Relaxed structures from a DFT study of interstitial N in La2O3 (P-3m1)

They can include metastable forms and reference structures, such as a clean host or a free molecule. Learned potentials proposed many of the starting structures, and made any amorphous part.

A periodic cell (La24NO36, charge -1), relaxed in r2SCAN:
61
Lattice="7.8705 0 -6.1266 -3.9353 6.8161 -6.1266 3.9353 6.8161 6.1266" pbc="T T T"
O 1.982 5.696 -8.282
O 5.932 5.677 -8.201
O 3.949 9.097 -8.214
La 3.931 4.535 -7.616
La 1.961 7.945 -7.609
La 5.955 7.96 -7.581
O 5.761 3.38 -6.17
O 0.064 6.791 -6.07
O 3.896 6.776 -6.095
O 1.965 10.226 -6.108
O 5.976 10.226 -6.128
N -3.498 6.973 -5.713
La 7.839 9.112 -4.67
La 3.931 2.264 -4.609
La 1.981 5.682 -4.602
La 5.861 5.681 -4.643
La 0.031 9.077 -4.615
La 3.928 9.113 -4.642
La 5.993 12.521 -4.607
La 7.918 2.267 -4.532
La -1.878 5.678 -4.507
O 7.809 4.575 -4.001
O 5.872 7.939 -4.011
O 3.974 11.385 -4.005
O 5.885 1.161 -3.923
O 0.09 4.499 -3.866
O 3.928 4.521 -3.921
O 1.995 7.954 -3.943
O 7.916 11.336 -3.931
O -1.879 7.998 -3.822
O 9.745 5.63 -2.331
O 7.763 9.113 -2.25
O -0.031 2.258 -2.153
O 5.88 5.678 -2.183
O 0.051 9.075 -2.159
O 3.943 9.117 -2.216
O 1.996 12.489 -2.219
O 3.922 2.26 -2.121
O 1.984 5.687 -2.119
La 9.716 7.998 -1.606
La 0.009 11.341 -1.571
La 1.934 1.12 -1.491
La 0.025 4.511 -1.453
La 3.937 4.531 -1.485
La 7.866 4.585 -1.529
La 5.873 7.948 -1.52
La 2.005 7.966 -1.486
La 3.947 11.365 -1.516
O 11.183 6.535 -0.487
O 7.816 6.862 -0.074
O 1.955 3.418 0.008
O 0.01 6.836 -0.004
O 3.959 6.863 -0.03
O 2.063 10.224 -0.029
O 5.888 10.234 -0.004
La 1.938 5.679 1.47
La 5.928 5.69 1.484
La 3.946 9.096 1.507
O 3.95 4.546 2.121
O 1.943 7.978 2.112
O 5.896 7.949 2.154

A periodic cell (La24NO36, charge -2, atomic moments summing to 0.7 μB), relaxed in r2SCAN:
61
Lattice="7.8705 0 -6.1266 -3.9353 6.8161 -6.1266 3.9353 6.8161 6.1266" pbc="T T T"
O 5.933 5.625 -8.172
O 1.962 5.669 -8.229
O 4.164 9.032 -8.143
La 2.036 8.04 -7.692
La 3.926 4.559 -7.521
La 6.012 7.875 -7.525
O 3.976 6.772 -6.053
N 1.971 10.203 -6.099
O 5.908 3.376 -6.008
O -0.116 6.673 -5.983
O 6.08 10.159 -5.987
La 1.87 5.696 -4.602
La -0.066 9.049 -4.603
La 3.985 9.009 -4.603
La 5.928 12.359 -4.601
La -1.974 5.643 -4.524
La 7.897 9.059 -4.526
La 4.069 2.25 -4.441
La 7.807 2.356 -4.441
La 5.845 5.548 -4.447
O 5.983 0.939 -4.006
O 3.756 4.535 -4.012
O 7.982 4.67 -4.012
O 1.96 7.955 -3.963
O 3.928 11.31 -3.958
O -1.996 7.908 -3.913
O 5.941 7.915 -3.92
O -0.014 4.519 -3.816
O 7.889 11.32 -3.813
O 5.909 3.379 -2.86
O 0.022 9.056 -2.184
O 3.936 9.079 -2.185
O 1.96 12.458 -2.179
O -0.03 2.242 -2.051
O 9.835 5.635 -2.109
O 1.993 5.659 -2.107
O 3.803 2.068 -2.021
O 5.82 5.866 -2.035
O 7.89 9.094 -2.047
La 4.008 4.41 -1.567
La 7.744 4.52 -1.566
La 1.989 7.926 -1.489
La -0.007 11.319 -1.489
La 3.933 11.348 -1.49
La 1.876 1.047 -1.398
La 0.054 4.51 -1.394
La 9.814 7.89 -1.396
La 5.901 8.042 -1.399
O 0.134 6.892 -0.012
O 5.754 10.258 -0.015
O 0.025 13.449 -0.011
O 1.942 3.362 0.068
O 7.871 6.813 0.061
O 3.896 6.952 0.138
O 1.973 10.197 0.068
La 2.06 5.724 1.525
La 5.932 5.718 1.529
La 3.937 9.082 1.6
O 3.97 4.516 2.168
O 5.909 7.962 2.208
O 1.985 7.942 2.312

A periodic cell (La24NO36, charge -3), relaxed in r2SCAN:
61
Lattice="7.8705 0 -6.1266 -3.9353 6.8161 -6.1266 3.9353 6.8161 6.1266" pbc="T T T"
O 1.905 5.623 -8.261
O 5.959 5.611 -8.321
O 3.943 9.012 -8.207
La 3.961 4.509 -7.597
La 5.954 7.838 -7.645
La 1.942 7.869 -7.6
O -0.18 6.645 -6.195
O 4.027 6.69 -6.189
O 5.944 10.179 -6.173
O 5.894 3.36 -6.061
O 7.83 6.664 -6.122
O 2.534 3.549 -5.976
O 7.848 13.526 -6.033
La 3.905 9.018 -4.866
La 7.869 2.203 -4.616
La 3.955 2.267 -4.563
La 1.988 5.518 -4.616
La -2.003 5.559 -4.637
La 5.934 5.644 -4.581
La -0.028 8.998 -4.635
La 7.832 9.082 -4.6
La 5.887 12.47 -4.606
O 1.897 7.818 -4.286
O 5.895 7.908 -4.05
O 3.93 11.324 -4.071
O 5.94 1.09 -3.871
O 0.001 4.437 -3.924
O 7.846 4.432 -3.894
O -1.99 7.88 -3.947
O 7.807 11.337 -3.877
O 4.012 4.541 -3.811
O 3.802 8.922 -2.706
O 1.946 5.673 -2.197
O 0.054 8.929 -2.2
O 7.807 9.038 -2.169
O 1.895 12.411 -2.207
O 3.935 2.179 -2.068
O 9.799 5.64 -2.134
O 5.964 5.738 -2.129
O -0.031 2.175 -1.95
La 3.864 11.258 -1.609
La 1.97 1.018 -1.457
La 0.028 4.5 -1.484
La 7.848 4.516 -1.501
La 2.118 7.933 -1.491
La 5.747 8.03 -1.528
La -0.058 11.25 -1.495
La 3.964 4.554 -1.436
La 9.733 7.893 -1.449
O 4.068 9.351 -0.423
O 5.881 3.421 -0.054
O 7.967 6.841 0.043
O 1.929 3.358 0.057
N 3.864 6.526 0.103
O 1.538 10.322 0.072
La 1.996 5.611 1.498
La 5.821 5.631 1.474
La 3.893 8.901 1.674
O 3.904 4.383 2.224
O 1.858 7.881 2.248
O 5.946 7.894 2.247

A periodic cell (La24NO36, charge -3), relaxed in r2SCAN:
61
Lattice="7.8705 0 -6.1266 -3.9353 6.8161 -6.1266 3.9353 6.8161 6.1266" pbc="T T T"
O 5.944 5.636 -8.177
O 1.977 5.686 -8.218
O 4.165 9.053 -8.164
La 2.05 8.1 -7.675
La 3.929 4.579 -7.512
La 6.024 7.89 -7.538
O 5.906 3.381 -6.066
O 3.976 6.785 -6.071
O -0.112 6.654 -5.982
N 1.972 10.204 -6.041
O 6.086 10.167 -5.984
La 1.87 5.678 -4.594
La 0.011 9.093 -4.615
La 3.909 9.05 -4.616
La 5.941 12.369 -4.595
La 4.073 2.237 -4.454
La 7.818 2.368 -4.457
La 5.83 5.551 -4.46
La -1.961 5.657 -4.531
La 7.877 9.066 -4.535
O 5.998 0.94 -4.034
O 3.747 4.524 -4.032
O 7.975 4.684 -4.035
O -1.981 7.913 -3.908
O 1.961 7.899 -3.911
O 5.93 7.922 -3.911
O 3.973 11.334 -3.91
O -0.01 4.501 -3.807
O 7.898 11.33 -3.807
O 5.908 3.38 -3.012
O 0.043 9.073 -2.172
O 3.914 9.087 -2.173
O 1.963 12.432 -2.169
O -0.026 2.226 -2.053
O 1.996 5.636 -2.091
O 9.815 5.643 -2.094
O 7.876 9.102 -2.052
O 3.817 2.058 -2.038
O 5.801 5.857 -2.048
La 4.05 4.365 -1.546
La 7.684 4.507 -1.547
La 1.988 7.908 -1.461
La -0.021 11.331 -1.46
La 3.951 11.353 -1.465
La 1.885 1.029 -1.41
La 0.062 4.498 -1.384
La 9.801 7.886 -1.386
La 5.883 8.043 -1.412
O 7.859 6.814 0.045
O 0.121 6.907 -0.02
O 5.75 10.242 -0.021
O 0.046 13.452 -0.02
O 1.953 3.356 0.054
O 3.883 6.956 0.143
O 1.977 10.197 0.096
La 5.935 5.631 1.513
La 2.045 5.731 1.532
La 3.942 9.057 1.594
O 3.924 4.542 2.218
O 5.908 7.947 2.217
O 1.968 7.947 2.32

A periodic cell (La24NO36, charge -1), relaxed in r2SCAN:
61
Lattice="7.8705 0 -6.1266 -3.9353 6.8161 -6.1266 3.9353 6.8161 6.1266" pbc="T T T"
O 1.981 5.642 -8.359
O 5.914 5.644 -8.329
O 3.956 9.054 -8.295
La 3.95 4.52 -7.658
La 1.986 7.904 -7.686
La 5.938 7.912 -7.648
O 5.888 3.339 -6.191
O 0.032 6.75 -6.206
O 3.942 6.787 -6.18
O 1.992 10.188 -6.156
O 7.857 6.868 -6.114
O 5.946 10.183 -6.133
La 3.973 2.217 -4.707
La 1.975 5.648 -4.692
La -1.976 5.663 -4.672
La 0.015 9.048 -4.66
La 3.934 9.055 -4.669
La 7.861 9.075 -4.654
La 5.933 12.454 -4.682
La 7.901 2.227 -4.608
La 5.939 5.666 -4.633
O 0.009 4.513 -4.052
O 3.955 4.511 -4.056
O 5.941 1.076 -4.026
O 1.99 7.91 -4.015
O 5.896 7.931 -3.975
O 3.955 11.325 -4.037
O 7.889 11.336 -3.973
O -1.942 7.904 -3.934
O 7.791 4.576 -3.824
O 4.023 2.192 -2.329
O 1.984 12.378 -2.286
O 0.005 2.21 -2.24
O 1.971 5.67 -2.249
O 5.894 5.707 -2.15
O 0.019 9.059 -2.19
O 3.93 9.059 -2.22
O 7.856 9.068 -2.182
O 9.862 5.684 -2.138
La 2.011 1.046 -1.652
La 0.014 4.491 -1.605
La 3.941 4.479 -1.618
La 3.954 11.32 -1.561
La 7.862 4.538 -1.504
La 1.973 7.917 -1.542
La 5.899 7.954 -1.523
La 9.847 7.963 -1.506
La 0.021 11.317 -1.539
N 2.336 3.077 -0.369
O 5.894 10.213 -0.083
O 7.897 6.8 -0.041
O 3.849 6.854 0.01
O 1.962 10.203 -0.048
O 0.074 13.555 -0.005
O 1.3 3.845 0.339
La 5.893 5.61 1.425
La 3.93 9.055 1.443
La 1.962 5.75 1.57
O 5.912 7.896 2.032
O 3.917 4.519 2.134
O 1.949 8.007 2.194

A periodic cell (La24NO36, atomic moments summing to 0.8 μB), relaxed in r2SCAN:
61
Lattice="7.8705 0 -6.1266 -3.9353 6.8161 -6.1266 3.9353 6.8161 6.1266" pbc="T T T"
O 1.98 5.564 -8.361
O 3.991 9.024 -8.424
O 5.899 5.632 -8.286
La 2.006 7.791 -7.741
La 3.938 4.491 -7.634
La 5.86 7.898 -7.61
O 2.467 9.885 -6.541
O 0.073 6.712 -6.156
O 3.911 6.768 -6.192
O 5.874 3.376 -6.116
O 7.864 6.794 -6.101
O 5.862 10.242 -6.132
La 7.873 2.215 -4.654
La 5.883 12.424 -4.664
La 3.942 2.258 -4.614
La -1.966 5.619 -4.615
La 5.91 5.644 -4.621
La 1.962 5.676 -4.617
La 7.865 9.043 -4.624
La 3.918 9.075 -4.556
La -0.08 9.076 -4.486
O 5.901 1.065 -4.004
O 3.934 4.537 -3.97
O 7.908 4.528 -4.011
O -1.974 7.868 -3.955
O 5.885 7.915 -3.962
O 7.88 11.308 -3.988
O 0.017 4.534 -3.922
O 1.941 7.926 -3.918
O 3.911 11.352 -3.945
O 5.934 5.629 -2.165
O 9.865 5.716 -2.163
O 7.858 9.047 -2.189
O 0.005 2.268 -2.118
O 3.995 2.253 -2.138
O 1.97 5.673 -2.127
O 3.934 9.046 -2.138
O -0.032 9.066 -2.089
O 1.975 12.514 -2.096
La 7.975 4.523 -1.623
La 0.001 4.537 -1.479
La 3.926 4.532 -1.536
La 1.962 7.947 -1.47
La 5.916 7.904 -1.478
La 9.839 7.958 -1.486
La 3.939 11.325 -1.483
La 2.009 1.159 -1.436
La 0.007 11.369 -1.44
O 1.999 3.365 0.02
O 7.836 6.848 0.012
O 2.004 10.208 0.009
O 5.908 10.181 0.01
O 0.012 13.61 0.011
O 3.947 6.825 0.073
N 5.536 3.622 0.451
La 2.002 5.697 1.5
La 3.948 9.091 1.532
La 5.87 5.765 1.638
O 1.975 7.96 2.179
O 3.887 4.558 2.308
O 5.913 8.006 2.263

A periodic cell (La48NO72, charge -3), relaxed in r2SCAN:
121
Lattice="-11.8058 -6.8161 0 0 -13.6322 0 -7.8705 0 12.2532" pbc="T T T"
La -11.782 -18.165 1.486
La -9.914 -14.713 1.474
La -7.871 -11.379 1.49
La -3.941 -11.38 1.486
La -11.825 -11.344 1.492
La -5.909 -8.04 1.475
La -9.818 -7.938 1.488
La -1.986 -7.931 1.487
La -1.886 -1.093 1.474
La -5.913 -14.882 1.593
La -7.764 -4.49 1.594
La -4.033 -4.474 1.593
O -8.027 -15.824 2.017
O -5.892 -5.85 2.017
O -3.791 -2.172 2.017
O -11.824 -15.903 2.149
O -5.902 -12.49 2.133
O -1.961 -12.475 2.149
O -3.923 -9.099 2.149
O -9.84 -5.677 2.133
O -1.967 -5.677 2.135
O -9.846 -12.471 2.161
O -11.784 -9.087 2.161
O -7.885 -9.101 2.16
O -5.903 -3.405 3.033
O -11.836 -18.177 3.937
O -13.755 -14.786 3.938
O -11.782 -11.36 3.944
O -7.88 -11.332 3.943
O -3.925 -11.328 3.937
O -9.856 -7.967 3.943
O -9.831 -14.768 3.95
O -5.915 -14.566 4.008
O -13.782 -7.953 3.95
O -5.904 -7.939 3.95
O -8.04 -4.648 4.009
O -3.76 -4.632 4.01
La -7.737 -15.988 4.508
La -5.898 -5.516 4.508
La -4.08 -2.342 4.508
La -13.807 -19.33 4.609
La -11.772 -15.917 4.609
La -13.691 -12.543 4.632
La -9.811 -12.514 4.615
La -5.9 -12.394 4.63
La -11.84 -9.096 4.616
La -7.867 -9.049 4.615
La -3.939 -9.046 4.609
La -9.926 -5.723 4.631
O -11.779 -13.65 6.104
O -9.838 -10.22 6.137
O -5.897 -10.185 6.103
O -11.84 -6.824 6.104
O -15.699 -20.357 6.159
O -13.774 -17.035 6.156
O -9.936 -17.042 6.161
O -15.689 -13.711 6.161
O -7.917 -13.544 6.173
O -13.678 -10.223 6.175
O -7.921 -6.894 6.175
N -5.903 -3.404 6.169
La -9.842 -14.768 7.611
La -7.882 -11.386 7.633
La -15.774 -11.331 7.579
La -11.827 -11.331 7.633
La -13.775 -7.944 7.612
La -9.806 -7.943 7.634
La -5.898 -7.948 7.61
La -7.832 -4.527 7.579
La -5.91 -1.172 7.578
La -15.721 -18.19 7.656
La -13.8 -14.773 7.657
La -11.801 -4.513 7.657
O -15.752 -15.916 8.332
O -11.815 -15.883 8.332
O -13.762 -12.512 8.29
O -9.867 -12.493 8.298
O -5.892 -12.472 8.29
O -15.717 -9.059 8.295
O -11.792 -9.058 8.298
O -7.854 -9.108 8.298
O -13.755 -5.677 8.331
O -9.861 -5.677 8.291
O -5.893 -5.71 8.296
O -7.905 -2.26 8.296
O -15.744 -11.34 10.05
O -15.726 -18.181 10.105
O -17.715 -14.767 10.082
O -13.789 -14.771 10.106
O -9.839 -14.757 10.082
O -7.884 -11.383 10.064
O -11.823 -11.331 10.063
O -17.721 -7.957 10.05
O -13.767 -7.951 10.083
O -9.809 -7.945 10.063
O -11.805 -4.523 10.106
O -7.856 -4.545 10.05
La -17.701 -19.315 10.739
La -17.694 -12.487 10.712
La -13.785 -12.493 10.739
La -9.868 -12.486 10.724
La -15.753 -9.073 10.711
La -11.785 -9.061 10.725
La -7.861 -9.112 10.724
La -9.834 -5.665 10.74
La -7.874 -2.283 10.712
La -15.76 -15.903 10.774
La -11.8 -15.882 10.774
La -13.761 -5.69 10.774
O -17.787 -17.043 12.17
O -13.775 -17.037 12.206
O -15.779 -13.562 12.191
O -11.774 -13.555 12.17
O -17.708 -10.221 12.227
O -13.78 -10.245 12.247
O -9.838 -10.22 12.216
O -15.779 -6.878 12.19
O -11.76 -6.877 12.171
O -19.652 -6.804 12.248
O -7.891 -6.794 12.248
O -9.761 -3.404 12.191

A periodic cell (La48NO72, charge -1), relaxed in r2SCAN:
121
Lattice="-11.8058 -6.8161 0 0 -13.6322 0 -7.8705 0 12.2532" pbc="T T T"
O -7.877 -13.635 0.022
O -1.927 -10.294 0.02
O -5.91 -10.24 0.015
O -3.95 -6.836 0.025
O -0.013 -6.816 0.007
O -5.927 -3.426 0.016
O -4.04 -13.728 0.104
O -2.097 -3.47 0.102
O -0.568 -0.395 0.352
La -11.847 -18.237 1.522
La -9.86 -14.789 1.501
La -5.951 -14.778 1.542
La -11.85 -11.375 1.539
La -3.952 -11.403 1.543
La -7.888 -11.347 1.519
La -9.927 -7.961 1.517
La -5.929 -7.959 1.501
La -1.976 -7.987 1.518
La -7.901 -4.56 1.506
La -3.969 -4.595 1.536
La -2.139 -1.261 1.683
O -11.815 -15.962 2.16
O -7.91 -15.915 2.196
O -9.848 -12.495 2.153
O -5.939 -12.491 2.21
O -7.923 -9.065 2.155
O -3.948 -9.116 2.164
O -9.862 -5.694 2.216
O -5.944 -5.701 2.191
O -1.984 -5.728 2.197
O -2.04 -12.524 2.28
O -11.846 -9.175 2.298
O -4.09 -2.368 2.304
O -9.88 -14.777 3.949
O -5.921 -7.962 3.943
O -11.836 -18.205 3.993
O -13.784 -14.808 3.961
O -5.952 -14.759 4.026
O -11.818 -11.424 3.989
O -3.969 -11.362 4.008
O -7.894 -11.342 3.961
O -9.869 -7.964 3.983
O -3.951 -4.603 4.006
O -7.895 -4.544 3.961
O -13.835 -8.017 4.091
La -11.825 -15.939 4.621
La -7.918 -15.913 4.631
La -13.786 -12.531 4.645
La -9.845 -12.517 4.62
La -5.937 -12.493 4.649
La -7.895 -9.07 4.614
La -3.968 -9.092 4.621
La -9.853 -5.696 4.634
La -5.947 -5.692 4.629
La -13.806 -19.342 4.662
La -11.81 -9.147 4.668
La -4.014 -2.336 4.704
O -9.851 -17.042 6.136
O -7.93 -13.623 6.092
O -9.853 -10.231 6.131
O -5.922 -10.166 6.106
O -15.744 -6.824 6.144
O -7.875 -6.793 6.106
O -5.924 -3.437 6.121
O -13.777 -17.043 6.15
O -11.823 -13.663 6.159
O -15.749 -13.648 6.15
O -13.758 -10.315 6.161
O -11.786 -6.838 6.165
La -15.704 -18.156 7.595
La -9.844 -14.764 7.646
La -7.883 -11.317 7.594
La -13.755 -7.973 7.623
La -5.9 -7.933 7.632
La -11.796 -4.547 7.648
La -5.875 -1.127 7.593
La -13.765 -14.785 7.652
La -15.722 -11.393 7.656
La -11.802 -11.394 7.668
La -9.853 -7.94 7.65
La -7.873 -4.519 7.66
O -5.889 -12.464 8.173
O -15.7 -9.128 8.235
O -15.75 -15.884 8.284
O -11.807 -15.919 8.312
O -13.768 -12.517 8.339
O -9.823 -12.5 8.296
O -11.795 -9.123 8.312
O -7.879 -9.021 8.26
O -13.752 -5.707 8.267
O -9.826 -5.676 8.319
O -5.918 -5.658 8.318
O -7.86 -2.249 8.274
O -7.862 -11.245 9.939
O -17.602 -7.977 9.931
O -15.648 -18.128 10.001
O -13.766 -14.779 10.095
O -9.841 -14.774 10.068
O -17.707 -14.736 10.084
O -15.741 -11.369 10.112
O -11.774 -11.402 10.133
O -13.75 -7.975 10.07
O -9.853 -7.952 10.113
O -11.802 -4.553 10.088
O -7.882 -4.493 10.121
La -17.641 -19.257 10.632
La -15.738 -15.898 10.742
La -9.717 -12.501 10.745
La -15.73 -9.079 10.719
La -7.855 -9.075 10.727
La -13.769 -5.691 10.736
La -7.804 -2.168 10.733
La -11.796 -15.908 10.774
La -17.726 -12.474 10.754
La -13.763 -12.518 10.777
La -11.8 -9.121 10.752
La -9.838 -5.666 10.768
N -19.247 -20.183 11.858
O -17.655 -16.994 12.224
O -17.746 -10.141 12.249
O -15.671 -6.784 12.216

A periodic cell (La48NO72, charge +1, atomic moments summing to 1.5 μB), relaxed in r2SCAN:
121
Lattice="-11.8058 -6.8161 0 0 -13.6322 0 -7.8705 0 12.2532" pbc="T T T"
O -7.885 -13.652 0.013
O -11.794 -13.648 0.01
O -3.93 -13.632 0.002
O -9.832 -10.224 0.003
O -5.893 -10.229 0.016
O -3.929 -6.816 0
O -5.92 -3.419 0.005
O -10.402 -16.69 0.202
La -5.946 -14.789 1.508
La -3.967 -11.382 1.526
La -11.805 -11.318 1.509
La -7.865 -11.325 1.522
La -5.865 -7.981 1.524
La -1.942 -7.957 1.534
La -9.837 -7.903 1.507
La -3.899 -4.557 1.507
La -2 -1.151 1.508
La -11.924 -18.221 1.625
La -9.856 -14.623 1.63
La -7.72 -4.624 1.621
O -11.804 -9.054 2.15
O -7.945 -15.94 2.162
O -5.923 -12.512 2.17
O -2.025 -12.526 2.211
O -9.835 -12.413 2.218
O -7.867 -9.06 2.165
O -3.911 -9.112 2.178
O -5.815 -5.735 2.222
O -1.942 -5.677 2.162
O -9.836 -5.594 2.162
O -3.958 -2.281 2.153
O -11.81 -15.899 2.269
O -5.936 -14.791 3.946
O -13.787 -7.969 3.949
O -9.834 -7.912 3.943
O -11.848 -18.204 4.005
O -13.778 -14.755 3.991
O -9.838 -14.704 4.007
O -3.958 -11.374 3.983
O -11.808 -11.327 3.951
O -7.855 -11.333 3.976
O -5.883 -7.977 3.981
O -7.809 -4.57 4.002
O -3.912 -4.541 3.956
La -11.805 -15.9 4.649
La -7.897 -15.913 4.627
La -13.754 -12.476 4.62
La -5.921 -12.516 4.624
La -11.807 -9.067 4.609
La -7.873 -9.061 4.622
La -3.918 -9.102 4.634
La -9.829 -5.652 4.621
La -3.945 -2.283 4.61
La -13.81 -19.347 4.67
La -9.841 -12.432 4.675
La -5.845 -5.707 4.678
O -13.768 -17.041 6.128
O -9.822 -17.041 6.082
O -15.736 -13.607 6.134
O -11.803 -13.594 6.149
O -7.862 -13.632 6.13
O -13.77 -10.223 6.129
O -9.852 -10.213 6.104
O -11.801 -6.836 6.126
O -7.864 -6.813 6.127
O -5.878 -3.417 6.15
O -3.93 -0.037 6.108
O -5.903 -10.227 6.175
La -15.733 -18.178 7.609
La -13.727 -14.732 7.586
La -9.805 -14.748 7.63
La -15.729 -11.381 7.65
La -7.832 -11.351 7.63
La -11.785 -11.346 7.644
La -13.782 -7.969 7.635
La -5.897 -7.977 7.632
La -9.888 -7.924 7.576
La -7.852 -4.57 7.634
La -11.815 -4.53 7.625
La -5.888 -1.199 7.582
O -7.919 -9.059 8.246
O -15.685 -15.878 8.253
O -11.771 -15.889 8.273
O -5.889 -12.56 8.251
O -13.747 -12.479 8.309
O -9.796 -12.474 8.308
O -15.727 -9.119 8.307
O -11.82 -9.089 8.299
O -13.765 -5.689 8.273
O -9.845 -5.653 8.274
O -5.893 -5.719 8.313
O -7.873 -2.299 8.283
O -15.735 -18.175 10.005
O -13.704 -14.738 10.048
O -17.7 -8.034 10.043
O -9.913 -7.896 10.029
O -17.698 -14.851 10.091
O -9.805 -14.751 10.086
O -15.73 -11.392 10.107
O -11.771 -11.35 10.103
O -7.785 -11.325 10.089
O -13.787 -7.953 10.094
O -7.861 -4.574 10.092
O -11.817 -4.521 10.078
La -17.68 -19.459 10.631
La -15.609 -15.859 10.632
La -8.007 -9.01 10.624
La -11.761 -15.884 10.731
La -17.696 -12.546 10.749
La -9.782 -12.471 10.748
La -15.729 -9.13 10.749
La -11.827 -9.074 10.746
La -13.785 -5.673 10.726
La -9.863 -5.653 10.733
La -7.864 -2.312 10.734
La -13.731 -12.478 10.75
N -17.247 -17.325 12.09
O -19.65 -20.423 12.247
O -9.803 -10.21 12.249
O -15.736 -6.801 12.249
O -9.836 -3.402 12.239

A periodic cell (La48NO72, charge +3), relaxed in r2SCAN:
121
Lattice="-11.8058 -6.8161 0 0 -13.6322 0 -7.8705 0 12.2532" pbc="T T T"
O -11.788 -13.544 0.033
O -11.812 -6.832 0.016
O -3.938 -6.839 0.004
O -5.903 -3.415 0.013
O -3.868 -13.677 0.07
O -9.904 -10.169 0.068
O -1.787 -3.289 0.152
La -9.553 -7.809 0.93
La -11.757 -18.234 1.517
La -9.838 -14.754 1.514
La -5.909 -14.741 1.511
La -11.81 -11.421 1.491
La -3.917 -11.37 1.519
La -7.901 -11.31 1.509
La -1.957 -7.984 1.496
La -5.846 -7.933 1.512
La -7.809 -4.489 1.515
La -3.921 -4.535 1.519
La -2.051 -1.099 1.483
O -11.785 -15.933 2.137
O -5.918 -12.456 2.138
O -9.731 -5.745 2.124
O -7.872 -15.861 2.171
O -9.85 -12.481 2.184
O -1.963 -12.507 2.189
O -3.921 -9.114 2.166
O -7.952 -8.964 2.171
O -5.872 -5.668 2.188
O -1.961 -5.704 2.15
O -3.946 -2.256 2.18
O -11.555 -8.919 2.365
N -11.273 -7.821 2.984
O -10.25 -7.976 3.755
O -11.774 -18.181 3.936
O -13.764 -14.8 3.936
O -7.877 -11.331 3.919
O -3.944 -4.546 3.94
O -9.854 -14.741 3.969
O -5.895 -14.73 3.951
O -3.909 -11.388 3.979
O -11.857 -11.283 3.953
O -13.702 -8.069 4.003
O -5.886 -7.956 3.952
O -7.842 -4.492 3.962
La -13.723 -19.355 4.61
La -11.807 -15.909 4.596
La -7.862 -15.847 4.618
La -13.807 -12.543 4.598
La -9.854 -12.463 4.603
La -5.911 -12.465 4.598
La -7.832 -9.097 4.611
La -3.925 -9.108 4.606
La -5.895 -5.681 4.6
La -9.791 -5.549 4.647
La -3.973 -2.282 4.617
La -12.016 -9.302 5.165
O -8.075 -6.91 5.939
O -5.984 -10.174 6.048
O -9.814 -10.143 6.029
O -13.751 -17.058 6.138
O -15.723 -13.621 6.107
O -7.873 -13.598 6.111
O -13.849 -10.347 6.137
O -11.782 -6.824 6.144
O -9.822 -3.455 6.086
O -5.877 -3.36 6.126
O -11.828 -13.595 6.152
O -15.69 -6.831 6.165
La -15.683 -18.166 7.601
La -13.775 -14.781 7.631
La -9.831 -14.738 7.626
La -15.769 -11.394 7.607
La -7.875 -11.344 7.599
La -5.895 -7.983 7.628
La -9.826 -7.928 7.65
La -11.778 -4.521 7.647
La -7.871 -4.491 7.645
La -5.875 -1.112 7.631
La -13.802 -7.872 7.686
La -11.854 -11.487 7.753
O -5.887 -12.46 8.249
O -11.828 -9.146 8.158
O -5.959 -5.71 8.228
O -15.753 -15.9 8.27
O -11.79 -15.886 8.287
O -9.83 -12.484 8.299
O -15.73 -9.093 8.285
O -7.869 -9.081 8.292
O -9.811 -5.666 8.306
O -13.733 -5.64 8.32
O -7.842 -2.23 8.281
O -13.822 -12.529 8.355
O -15.7 -18.152 10.04
O -7.87 -11.345 10.044
O -13.727 -7.933 10.049
O -17.717 -14.77 10.075
O -13.768 -14.774 10.105
O -9.84 -14.751 10.068
O -15.784 -11.378 10.06
O -11.83 -11.393 10.132
O -9.848 -7.953 10.093
O -11.739 -4.505 10.133
O -7.869 -4.517 10.07
O -17.643 -7.904 10.219
La -17.684 -19.188 10.636
La -15.64 -9.136 10.643
La -15.743 -15.896 10.743
La -11.81 -15.867 10.731
La -17.733 -12.518 10.721
La -11.793 -9.102 10.739
La -7.87 -9.104 10.742
La -9.813 -5.696 10.737
La -7.88 -2.251 10.724
La -13.834 -12.512 10.781
La -9.814 -12.486 10.757
La -13.729 -5.642 10.761
O -17.691 -17.06 12.2
O -15.761 -13.596 12.231
O -13.83 -10.175 12.217
O -9.83 -10.243 12.223
O -15.59 -6.757 12.235
